Crystal record: Pt4O4Se3S (P3m1)

This crystal was built from PtOTe (P3m1; itself made from PtTe2 by substitution) by replacing Te by Se, then replacing 25% of the Se by S in an ordered pattern.

Our DFT code relaxed the cell in rVV10, with our DFT code's soft PAW datasets, plane waves to 420 eV, Gaussian smearing of 0.02 eV. That geometry also served for the hybrid HSE06@PBE (GPAW) and LDA (GPAW).

Computing times, on virtual CPUs of a shared Intel Xeon (Granite Rapids) server
Method | k-points | One run
rVV10 (our DFT code) | 6×4×4 | not given
LDA (GPAW) | 6×4×4 | 3.6 min on 2 CPUs
HSE06@PBE (GPAW) | 3×3×3 | 4.6 min on 4 CPUs
One run is the wall time to compute the 12-atom cell from scratch, at fixed geometry with those k-points, plus any analysis of its bands, orbitals and charges, which differs between methods.

Spin-orbit coupling is left out of the properties listed below, though the crystal holds Pt. The formation energy's elemental references include the S8 molecule. The geometry comes from the rVV10 functional, which tends to make lattice constants too large, by up to about 3%.

data_Pt4O4Se3S
_symmetry_space_group_name_H-M 'P3m1'
_symmetry_Int_Tables_number 156
_cell_length_a 6.978
_cell_length_b 6.978
_cell_length_c 4.43
_cell_angle_alpha 90
_cell_angle_beta 90
_cell_angle_gamma 120
loop_
_atom_site_label
_atom_site_fract_x
_atom_site_fract_y
_atom_site_fract_z
O1 0.1643 0.3286 0.2566
O2 0.6667 0.3333 0.2361
S1 0.3333 0.6667 0.7627
Se1 0.3329 0.1664 0.7136
Pt1 0.0026 0.5013 0.0236
Pt2 0 0 0.0196

Property | Method and value
Band gap (eV) | rVV10 gives 0.17, HSE06@PBE gives 0.67, LDA gives 0.09
Formation energy (eV/atom) | rVV10 gives −0.409
Volume per atom (Å³) | rVV10 gives 15.57
Bulk modulus (GPa) | rVV10 gives 84
Shear modulus (GPa) | rVV10 gives 44

At 0 K, rVV10 finds no imaginary vibration at the zone centre.